Relaxed structures: Sr2TiSnO6

In Sr2TiSnO6, a fraction x of the Sr atoms was replaced by Ba. Every composition used one cell of 10 atoms with 2 of these sites, and the atoms and the lattice relaxed.

Sr2TiSnO6 (I4/m), relaxed in PBE+U (SIESTA):
{"group": "I4/m", "cell": {"a": 5.671, "c": 8.183}, "sites": [["O", "4e", 0, 0, 0.2565], ["O", "8h", 0.1963, 0.7096, 0.5], ["Sn", "2a", 0, 0, 0], ["Sr", "4d", 0, 0.5, 0.25], ["Ti", "2b", 0, 0, 0.5]]}

BaSrTiSnO6 (I-4), relaxed in PBE+U (SIESTA):
{"group": "I-4", "cell": {"a": 5.76, "c": 8.216}, "sites": [["Ba", "2c", 0, 0.5, 0.25], ["O", "4e", 0, 0, 0.2566], ["O", "8g", 0.2146, 0.7278, 0.5081], ["Sn", "2a", 0, 0, 0], ["Sr", "2d", 0, 0.5, 0.75], ["Ti", "2b", 0, 0, 0.5]]}

Ba2TiSnO6 (Fm-3m), relaxed in PBE+U (SIESTA):
{"group": "Fm-3m", "cell": {"a": 8.249}, "sites": [["Ba", "8c", 0.25, 0.25, 0.25], ["O", "24e", 0, 0, 0.2566], ["Sn", "4a", 0, 0, 0], ["Ti", "4b", 0, 0, 0.5]]}
